Relaxed structures: Co3NiSi8

Biaxial strain was applied to Co3NiSi8 in the (001) plane. Positive strain is tensile. Indices refer to the conventional cell of the ordered crystal (C2/m). On the cubic axes of the simpler crystal in which Co and Ni aren't told apart, (001) is of the type {311}. The atoms and the rest of the lattice relaxed, so that the only stress is the imposed one.

Co3NiSi8 (C2/m), relaxed in PBEsol (VASP):
{"group": "C2/m", "cell": {"a": 12.497, "b": 3.762, "c": 6.514, "beta": 100.06}, "sites": [["Co", "2d", 0, 0.5, 0.5], ["Co", "4i", 0.2495, 0.5, 0.2489], ["Ni", "2a", 0, 0, 0], ["Si", "4i", 0.0638, 0.5, 0.1918], ["Si", "4i", 0.0642, 0, 0.6842], ["Si", "4i", 0.188, 0.5, 0.5626], ["Si", "4i", 0.1891, 0, 0.0628]]}

Co3NiSi8 (C2/m), -1% biaxial strain in the (001) plane, relaxed in PBEsol (VASP):
{"group": "C2/m", "cell": {"a": 12.373, "b": 3.725, "c": 6.572, "beta": 99.47}, "sites": [["Co", "2d", 0, 0.5, 0.5], ["Co", "4i", 0.2497, 0.5, 0.2489], ["Ni", "2a", 0, 0, 0], ["Si", "4i", 0.0633, 0.5, 0.1926], ["Si", "4i", 0.0635, 0, 0.6849], ["Si", "4i", 0.1885, 0.5, 0.5618], ["Si", "4i", 0.1897, 0, 0.0623]]}

Co3NiSi8 (C2/m), -0.5% biaxial strain in the (001) plane, relaxed in PBEsol (VASP):
{"group": "C2/m", "cell": {"a": 12.435, "b": 3.743, "c": 6.542, "beta": 99.77}, "sites": [["Co", "2d", 0, 0.5, 0.5], ["Co", "4i", 0.2496, 0.5, 0.2489], ["Ni", "2a", 0, 0, 0], ["Si", "4i", 0.0636, 0.5, 0.1922], ["Si", "4i", 0.0639, 0, 0.6846], ["Si", "4i", 0.1883, 0.5, 0.5622], ["Si", "4i", 0.1894, 0, 0.0625]]}

Co3NiSi8 (C2/m), +0.5% biaxial strain in the (001) plane, relaxed in PBEsol (VASP):
{"group": "C2/m", "cell": {"a": 12.56, "b": 3.781, "c": 6.486, "beta": 100.34}, "sites": [["Co", "2d", 0, 0.5, 0.5], ["Co", "4i", 0.2495, 0.5, 0.2489], ["Ni", "2a", 0, 0, 0], ["Si", "4i", 0.064, 0.5, 0.1913], ["Si", "4i", 0.0645, 0, 0.6838], ["Si", "4i", 0.1878, 0.5, 0.563], ["Si", "4i", 0.1889, 0, 0.0631]]}

Co3NiSi8 (C2/m), +1% biaxial strain in the (001) plane, relaxed in PBEsol (VASP):
{"group": "C2/m", "cell": {"a": 12.623, "b": 3.8, "c": 6.46, "beta": 100.61}, "sites": [["Co", "2d", 0, 0.5, 0.5], ["Co", "4i", 0.2494, 0.5, 0.2489], ["Ni", "2a", 0, 0, 0], ["Si", "4i", 0.0643, 0.5, 0.1909], ["Si", "4i", 0.0648, 0, 0.6834], ["Si", "4i", 0.1876, 0.5, 0.5634], ["Si", "4i", 0.1886, 0, 0.0634]]}

Co3NiSi8 (C2/m), +1% biaxial strain in the (001) plane, other dimensions held, relaxed in PBEsol (VASP):
{"group": "C2/m", "cell": {"a": 12.622, "b": 3.8, "c": 6.515, "beta": 100.16}, "sites": [["Co", "2d", 0, 0.5, 0.5], ["Co", "4i", 0.2495, 0.5, 0.2489], ["Ni", "2a", 0, 0, 0], ["Si", "4i", 0.0642, 0.5, 0.1913], ["Si", "4i", 0.0646, 0, 0.6835], ["Si", "4i", 0.1877, 0.5, 0.5632], ["Si", "4i", 0.1889, 0, 0.0633]]}
